Relaxed structures: MgZnO2

The Mg and Zn atoms of MgZnO2 were arranged in different patterns on the sites that they share. All patterns used one cell of 16 atoms with 8 of these sites, and the atoms and the lattice relaxed.

MgZnO2 (Cm), P3m1 order, relaxed in PBE (VASP):
{"group": "Cm", "cell": {"a": 5.714, "b": 3.301, "c": 5.208, "beta": 90.0}, "sites": [["Mg", "2a", 0.3285, 0.5, 0.5102], ["O", "2a", 0.1619, 0, 0.6174], ["O", "2a", 0.3286, 0.5, 0.1256], ["Zn", "2a", 0.1621, 0, 0.0033]]}
